Relaxed structures: Hf4GeSi

In Hf4GeSi, one Hf atom in 16 was replaced by Ti, V or Zr. All runs used one cell of 24 atoms, in which the atoms and the lattice relaxed.

Hf4GeSi (P4/mcc), relaxed in PBEsol:
{"group": "P4/mcc", "cell": {"a": 6.53, "c": 5.199}, "sites": [["Ge", "2a", 0, 0, 0.25], ["Hf", "8m", 0.159, 0.3467, 0], ["Si", "2c", 0.5, 0.5, 0.25]]}

Hf4GeSi (P4/mcc), relaxed in HSE06:
{"group": "P4/mcc", "cell": {"a": 6.604, "c": 5.229}, "sites": [["Ge", "2a", 0, 0, 0.25], ["Hf", "8m", 0.1584, 0.347, 0], ["Si", "2c", 0.5, 0.5, 0.25]]}

Ti substituting for Hf in Hf4GeSi (P4/mcc), 1 in 16, relaxed in r2SCAN:
24
Lattice="6.5562 -0.0085 5.2162 -0.0085 6.5573 5.2162 0.0085 -6.5573 5.2162" pbc="T T T"
Ge 0.015 0.031 1.29
Ti 1.057 -4.283 5.216
Hf 2.272 -1.046 5.216
Hf 4.281 1.037 5.216
Hf 1.037 2.273 5.216
Si 3.256 -3.295 6.501
Si 3.276 3.274 6.518
Hf 2.277 -5.513 7.814
Hf 5.517 -4.291 7.822
Hf 1.045 -2.277 7.825
Hf 4.283 -1.048 7.819
Hf 2.269 1.044 7.835
Hf 5.508 2.266 7.827
Hf 1.037 4.281 7.824
Hf 4.274 5.509 7.83
Si 3.284 -3.283 9.13
Ge 0.015 0.031 9.142
Ge 6.554 -0.012 9.128
Si 3.248 3.262 9.147
Hf 5.556 -2.321 10.432
Hf 2.274 -1.048 10.432
Hf 4.281 1.035 10.432
Hf 5.504 4.282 10.432
Ge 6.554 -0.012 11.737

Ti substituting for Hf in Hf4GeSi (P4/mcc), 1 in 16, relaxed in PBEsol:
24
Lattice="6.5062 -0.0108 5.1882 -0.0107 6.5072 5.1882 0.0107 -6.5072 5.1882" pbc="T T T"
Ge 0.016 0.033 1.283
Ti 1.052 -4.254 5.188
Hf 2.253 -1.039 5.188
Hf 4.249 1.029 5.188
Hf 1.028 2.255 5.188
Si 3.23 -3.272 6.466
Si 3.25 3.249 6.483
Hf 2.262 -5.473 7.774
Hf 5.475 -4.261 7.779
Hf 1.038 -2.258 7.783
Hf 4.252 -1.042 7.775
Hf 2.251 1.034 7.79
Hf 5.465 2.246 7.785
Hf 1.027 4.249 7.782
Hf 4.241 5.465 7.79
Si 3.26 -3.258 9.081
Ge 0.016 0.033 9.093
Ge 6.504 -0.014 9.079
Si 3.22 3.235 9.098
Hf 5.517 -2.306 10.376
Hf 2.256 -1.04 10.376
Hf 4.249 1.026 10.376
Hf 5.46 4.25 10.376
Ge 6.504 -0.014 11.674

Ti substituting for Hf in Hf4GeSi (P4/mcc), 1 in 16, relaxed in HSE06:
24
Lattice="6.5791 -0.0074 5.2156 -0.0074 6.5802 5.2156 0.0074 -6.5802 5.2156" pbc="T T T"
Ge 0.015 0.031 1.289
Ti 1.055 -4.295 5.216
Hf 2.28 -1.046 5.216
Hf 4.296 1.038 5.216
Hf 1.038 2.282 5.216
Si 3.266 -3.307 6.499
Si 3.287 3.286 6.517
Hf 2.283 -5.534 7.809
Hf 5.54 -4.306 7.823
Hf 1.046 -2.286 7.822
Hf 4.297 -1.047 7.819
Hf 2.276 1.046 7.837
Hf 5.533 2.275 7.824
Hf 1.039 4.294 7.825
Hf 4.289 5.533 7.828
Si 3.295 -3.294 9.13
Ge 0.015 0.031 9.142
Ge 6.578 -0.01 9.127
Si 3.259 3.274 9.148
Hf 5.581 -2.33 10.431
Hf 2.282 -1.047 10.431
Hf 4.295 1.037 10.431
Hf 5.528 4.297 10.431
Ge 6.578 -0.01 11.735

V substituting for Hf in Hf4GeSi (P4/mcc), 1 in 16, relaxed in r2SCAN:
24
Lattice="6.5273 -0.0227 5.2175 -0.0227 6.5297 5.2175 0.0227 -6.5297 5.2175" pbc="T T T"
Ge 0.026 0.057 1.279
V 1.089 -4.267 5.217
Hf 2.257 -1.055 5.217
Hf 4.267 1.028 5.217
Hf 1.027 2.261 5.217
Si 3.226 -3.298 6.486
Si 3.257 3.254 6.516
Hf 2.274 -5.487 7.809
Hf 5.493 -4.29 7.813
Hf 1.051 -2.269 7.832
Hf 4.261 -1.052 7.811
Hf 2.251 1.042 7.843
Hf 5.471 2.24 7.839
Hf 1.029 4.261 7.82
Hf 4.238 5.478 7.842
Si 3.28 -3.275 9.136
Ge 6.522 -0.03 9.131
Ge 0.026 0.057 9.156
Si 3.204 3.231 9.167
Hf 5.575 -2.361 10.435
Hf 2.262 -1.05 10.435
Hf 4.256 1.023 10.435
Hf 5.463 4.261 10.435
Ge 6.522 -0.03 11.739

V substituting for Hf in Hf4GeSi (P4/mcc), 1 in 16, relaxed in PBEsol:
24
Lattice="6.478 -0.0261 5.19 -0.0261 6.4801 5.19 0.0261 -6.4801 5.19" pbc="T T T"
Ge 0.027 0.059 1.273
V 1.083 -4.24 5.19
Hf 2.238 -1.047 5.19
Hf 4.235 1.019 5.19
Hf 1.017 2.243 5.19
Si 3.201 -3.276 6.452
Si 3.231 3.23 6.482
Hf 2.261 -5.45 7.772
Hf 5.454 -4.261 7.772
Hf 1.043 -2.25 7.79
Hf 4.231 -1.046 7.766
Hf 2.235 1.03 7.798
Hf 5.428 2.219 7.798
Hf 1.017 4.23 7.78
Hf 4.205 5.434 7.804
Si 3.257 -3.25 9.088
Ge 6.471 -0.034 9.082
Ge 0.027 0.059 9.107
Si 3.175 3.204 9.118
Hf 5.54 -2.35 10.38
Hf 2.245 -1.042 10.38
Hf 4.225 1.012 10.38
Hf 5.419 4.228 10.38
Ge 6.471 -0.034 11.678

V substituting for Hf in Hf4GeSi (P4/mcc), 1 in 16, relaxed in HSE06:
24
Lattice="6.5474 -0.0212 5.2183 -0.0212 6.55 5.2183 0.0212 -6.55 5.2183" pbc="T T T"
Ge 0.027 0.059 1.28
V 1.086 -4.278 5.218
Hf 2.264 -1.056 5.218
Hf 4.281 1.029 5.218
Hf 1.029 2.268 5.218
Si 3.233 -3.309 6.486
Si 3.268 3.265 6.518
Hf 2.276 -5.503 7.805
Hf 5.513 -4.303 7.814
Hf 1.053 -2.277 7.834
Hf 4.273 -1.051 7.814
Hf 2.255 1.047 7.85
Hf 5.492 2.247 7.841
Hf 1.032 4.273 7.821
Hf 4.252 5.499 7.841
Si 3.29 -3.285 9.137
Ge 6.543 -0.029 9.132
Ge 0.027 0.059 9.157
Si 3.212 3.241 9.169
Hf 5.6 -2.372 10.437
Hf 2.267 -1.05 10.437
Hf 4.268 1.026 10.437
Hf 5.484 4.275 10.437
Ge 6.543 -0.029 11.742

Zr substituting for Hf in Hf4GeSi (P4/mcc), 1 in 16, relaxed in r2SCAN:
24
Lattice="6.5842 0.0029 5.2355 0.0029 6.5839 5.2355 -0.0029 -6.5839 5.2355" pbc="T T T"
Ge 0.001 -0.002 3.927
Zr 1.041 -4.3 5.236
Hf 2.285 -1.044 5.236
Hf 4.299 1.048 5.236
Hf 1.049 2.284 5.236
Si 3.292 -3.287 6.547
Ge 0.001 -0.002 6.544
Ge 6.581 0.002 6.546
Si 3.296 3.293 6.544
Hf 5.533 -4.298 7.844
Hf 1.049 4.304 7.844
Hf 2.282 -5.537 7.856
Hf 1.046 -2.28 7.863
Hf 4.3 -1.045 7.855
Hf 2.285 1.047 7.851
Hf 5.536 2.286 7.862
Hf 4.303 5.539 7.852
Si 3.293 -3.291 9.163
Si 3.295 3.297 9.159
Hf 5.538 -2.284 10.471
Hf 2.284 -1.048 10.471
Hf 4.303 1.048 10.471
Hf 5.539 4.303 10.471
Ge 6.581 0.002 14.396

Zr substituting for Hf in Hf4GeSi (P4/mcc), 1 in 16, relaxed in PBEsol:
24
Lattice="6.533 0.0028 5.2062 0.0028 6.5328 5.2062 -0.0028 -6.5328 5.2062" pbc="T T T"
Ge 0.001 -0.003 3.905
Zr 1.034 -4.268 5.206
Hf 2.265 -1.036 5.206
Hf 4.267 1.04 5.206
Hf 1.041 2.265 5.206
Si 3.265 -3.262 6.509
Ge 0.001 -0.003 6.507
Ge 6.53 0.003 6.509
Si 3.271 3.267 6.507
Hf 2.263 -5.493 7.811
Hf 5.49 -4.266 7.8
Hf 1.038 -2.262 7.819
Hf 4.268 -1.037 7.811
Hf 2.266 1.04 7.807
Hf 5.493 2.267 7.818
Hf 1.041 4.271 7.8
Hf 4.27 5.496 7.808
Si 3.268 -3.266 9.111
Si 3.268 3.271 9.109
Hf 5.496 -2.266 10.412
Hf 2.265 -1.04 10.412
Hf 4.271 1.041 10.412
Hf 5.495 4.271 10.412
Ge 6.53 0.003 14.316

Zr substituting for Hf in Hf4GeSi (P4/mcc), 1 in 16, relaxed in HSE06:
24
Lattice="6.6072 0.0012 5.2351 0.0012 6.6072 5.2351 -0.0012 -6.6072 5.2351" pbc="T T T"
Ge 0 -0.002 3.927
Zr 1.045 -4.317 5.235
Hf 2.292 -1.046 5.235
Hf 4.315 1.048 5.235
Hf 1.048 2.292 5.235
Si 3.302 -3.301 6.545
Ge 0 -0.002 6.543
Ge 6.606 0.003 6.544
Si 3.306 3.304 6.543
Hf 5.557 -4.314 7.845
Hf 1.048 4.318 7.844
Hf 2.292 -5.56 7.854
Hf 1.046 -2.29 7.861
Hf 4.314 -1.046 7.853
Hf 2.293 1.047 7.851
Hf 5.558 2.293 7.86
Hf 4.316 5.561 7.852
Si 3.305 -3.303 9.162
Si 3.303 3.306 9.16
Hf 5.564 -2.295 10.47
Hf 2.293 -1.048 10.47
Hf 4.317 1.047 10.47
Hf 5.561 4.317 10.47
Ge 6.606 0.003 14.396
